Relaxed structures: ZnTe

In ZnTe, one Te atom in 16 was replaced by Se or Sb. All runs used one cell of 32 atoms, in which the atoms and the lattice relaxed.

Se substituting for Te in ZnTe (F-43m), 1 in 16, relaxed in PBE (VASP):
{"group": "I-43m", "cell": {"a": 12.305}, "sites": [["Se", "2a", 0, 0, 0], ["Te", "6b", 0, 0, 0.5], ["Te", "24g", 0.0002, 0.2482, 0.7518], ["Zn", "8c", 0.1188, 0.1188, 0.8812], ["Zn", "24g", 0.1251, 0.3742, 0.6258]]}

Sb substituting for Te in ZnTe (F-43m), 1 in 16, relaxed in PBE (VASP):
{"group": "I-43m", "cell": {"a": 12.351}, "sites": [["Sb", "2a", 0, 0, 0], ["Te", "6b", 0, 0, 0.5], ["Te", "24g", 0.0005, 0.25, 0.75], ["Zn", "8c", 0.1218, 0.1218, 0.8782], ["Zn", "24g", 0.125, 0.125, 0.3745]]}
